Relaxed structures: Ga3As2Sb

In Ga3As2Sb, every Sb atom was replaced by P or Bi. Each began in the structure of Ga3As2Sb, and the atoms and the lattice relaxed within its symmetry.

Ga3As2Sb (I-4m2), relaxed in PBE (our DFT code):
{"group": "I-4m2", "cell": {"a": 4.182, "c": 17.668}, "sites": [["As", "4f", 0, 0.5, 0.5793], ["Ga", "2b", 0, 0, 0.5], ["Ga", "4e", 0, 0, 0.1588], ["Sb", "2c", 0, 0.5, 0.25]]}

Ga3As2Sb (I-4m2), relaxed in PBEsol+D3 (GPAW):
{"group": "I-4m2", "cell": {"a": 4.109, "c": 17.331}, "sites": [["As", "4f", 0, 0.5, 0.5793], ["Ga", "2b", 0, 0, 0.5], ["Ga", "4e", 0, 0, 0.159], ["Sb", "2c", 0, 0.5, 0.25]]}

Ga3As2Bi (I-4m2), relaxed in PBEsol+D3 (GPAW):
{"group": "I-4m2", "cell": {"a": 4.151, "c": 17.553}, "sites": [["As", "4f", 0, 0.5, 0.5776], ["Bi", "2c", 0, 0.5, 0.25], ["Ga", "2b", 0, 0, 0.5], ["Ga", "4e", 0, 0, 0.1556]]}

Ga3As2Bi (I-4m2), relaxed in r2SCAN (our DFT code):
{"group": "I-4m2", "cell": {"a": 4.168, "c": 17.694}, "sites": [["As", "4f", 0, 0.5, 0.5776], ["Bi", "2c", 0, 0.5, 0.25], ["Ga", "2b", 0, 0, 0.5], ["Ga", "4e", 0, 0, 0.1552]]}

Ga3As2Bi (I-4m2), relaxed in LDA (CP2K):
{"group": "I-4m2", "cell": {"a": 4.13, "c": 17.46}, "sites": [["As", "4f", 0, 0.5, 0.5778], ["Bi", "2c", 0, 0.5, 0.25], ["Ga", "2b", 0, 0, 0.5], ["Ga", "4e", 0, 0, 0.1557]]}

Ga3As2Bi (I-4m2), held on the lattice of Ga3As2Sb, relaxed in PBE (our DFT code):
{"group": "I-4m2", "cell": {"a": 4.182, "c": 17.668}, "sites": [["As", "4f", 0, 0.5, 0.5775], ["Bi", "2c", 0, 0.5, 0.25], ["Ga", "2b", 0, 0, 0.5], ["Ga", "4e", 0, 0, 0.155]]}

Ga3As2Bi (I-4m2), held on the lattice of Ga3As2Sb, relaxed in PBEsol+D3 (GPAW):
{"group": "I-4m2", "cell": {"a": 4.109, "c": 17.331}, "sites": [["As", "4f", 0, 0.5, 0.5776], ["Bi", "2c", 0, 0.5, 0.25], ["Ga", "2b", 0, 0, 0.5], ["Ga", "4e", 0, 0, 0.1555]]}

Ga3As2Bi (I-4m2), held on the lattice of Ga3As2Sb, relaxed in r2SCAN (our DFT code):
{"group": "I-4m2", "cell": {"a": 4.124, "c": 17.434}, "sites": [["As", "4f", 0, 0.5, 0.5775], ["Bi", "2c", 0, 0.5, 0.25], ["Ga", "2b", 0, 0, 0.5], ["Ga", "4e", 0, 0, 0.155]]}
